Relaxed structures: SnSi4C3Ge2

One point defect at a time was put into SnSi4C3Ge2: Ge-on-Si antisite (site 2 of 4); Si vacancy (site 3 of 4); C-on-Ge antisite (3-fold site). The perfect cell has 30 atoms. Its lattice was held, and the atoms relaxed.

SnSi4C3Ge2 (Cm), relaxed in LDA (Quantum ESPRESSO):
{"group": "Cm", "cell": {"a": 5.975, "b": 3.449, "c": 14.629, "beta": 97.82}, "sites": [["C", "2a", 0.0861, 0.5, 0.7585], ["C", "2a", 0.1416, 0, 0.4251], ["C", "2a", 0.3639, 0.5, 0.5919], ["Ge", "2a", 0.4074, 0, 0.2223], ["Ge", "2a", 0.4969, 0.5, 0.9901], ["Si", "2a", 0.0432, 0.5, 0.6297], ["Si", "2a", 0.0986, 0, 0.2959], ["Si", "2a", 0.321, 0.5, 0.463], ["Si", "2a", 0.3542, 0, 0.0622], ["Sn", "2a", 0.437, 0.5, 0.8112]]}

A neutral Ge-on-Si antisite (site 2 of 4) in SnSi4C3Ge2 (Cm), 30-atom cell, relaxed in LDA (Quantum ESPRESSO):
30
Lattice="0 5.9747 0 5.1742 2.9873 0 -1.7247 -0.9958 -14.4923" pbc="T T T"
Ge 1.722 0.994 -13.567
Si -0.002 3.982 -13.588
Si 3.447 3.982 -13.588
Ge 0.001 3.984 -11.27
Ge 3.451 3.984 -11.27
Ge 1.726 0.996 -11.216
Si -0.01 1.999 -10.194
Si 3.462 1.999 -10.194
Si 1.726 4.966 -10.194
C -0.004 1.995 -8.324
C 3.455 1.995 -8.324
C 1.725 4.974 -8.324
Si 0 0 -7.78
Si 1.725 2.988 -7.78
Si 3.45 5.974 -7.78
C 0.002 0.001 -5.913
C 1.725 2.986 -5.913
C 3.449 5.976 -5.913
Si 1.725 0.996 -5.374
Si 0 3.984 -5.375
Si 3.45 3.983 -5.375
C 1.726 0.996 -3.506
C 0 3.984 -3.507
C 3.45 3.983 -3.507
Sn 0.001 0.001 -2.751
Sn 1.725 2.988 -2.751
Sn 3.45 5.975 -2.751
Ge 0.025 0.014 -0.162
Ge 1.695 3.002 -0.162
Ge 3.447 5.942 -0.162

A neutral Si vacancy (site 3 of 4) in SnSi4C3Ge2 (Cm), 30-atom cell, relaxed in LDA (Quantum ESPRESSO):
29
Lattice="0 5.9747 0 5.1742 2.9873 0 -1.7247 -0.9958 -14.4923" pbc="T T T"
Si -0.015 3.975 -13.65
Si 3.449 3.999 -13.559
Si 1.738 6.962 -13.559
Ge -0.001 3.983 -11.337
Ge 3.449 3.984 -11.226
Ge 1.725 6.97 -11.226
Si -0.001 2.031 -10.142
Si 1.691 4.959 -10.141
Si 3.484 7.946 -10.142
C 0.001 2.05 -8.289
C 1.672 4.948 -8.289
C 3.5 7.938 -8.289
Si 1.719 2.99 -7.673
Si -0.001 5.969 -7.673
Si 3.456 5.978 -7.674
C -0.001 0.507 -5.942
C 2.163 2.733 -5.942
C 3.01 5.721 -5.943
Si 3.448 3.983 -5.363
Si 1.724 6.969 -5.363
C 0.005 3.986 -3.456
C 3.449 3.985 -3.494
C 1.726 6.97 -3.494
Sn 1.705 2.998 -2.878
Sn -0.001 5.952 -2.878
Sn 3.476 5.99 -2.882
Ge 1.74 2.948 -0.217
Ge 5.148 3.02 -0.217
Ge 3.459 5.98 -0.218

A neutral C-on-Ge antisite (3-fold site) in SnSi4C3Ge2 (Cm), 30-atom cell, relaxed in LDA (Quantum ESPRESSO):
30
Lattice="0 5.9747 0 5.1742 2.9873 0 -1.7247 -0.9958 -14.4923" pbc="T T T"
Si 1.976 1.141 -13.772
Si 3.448 3.69 -13.772
Si -0.255 4.128 -13.772
Ge 1.761 1.017 -11.379
Ge 3.45 3.936 -11.378
Ge -0.04 4.007 -11.378
Si -0.001 1.993 -10.294
Si 1.726 4.978 -10.294
Si 3.446 1.99 -10.194
C 0 1.994 -8.383
C 1.727 4.978 -8.383
C 3.447 1.99 -8.319
Si 0.003 0.001 -7.788
Si 1.723 2.989 -7.773
Si 3.45 5.972 -7.773
C 0.007 0.004 -5.904
C 1.719 2.992 -5.883
C 3.45 5.968 -5.883
Si 1.704 0.984 -5.301
Si 0.003 4.007 -5.301
Si 3.471 3.974 -5.301
C 1.701 0.982 -3.422
C 0.001 4.015 -3.422
C 3.477 3.968 -3.422
Sn 1.726 2.988 -2.676
Sn 3.451 5.975 -2.676
Sn 0.002 0.001 -2.491
Ge 1.723 2.986 -0.083
Ge 3.448 5.974 -0.083
C -0.002 -0.001 -0.013
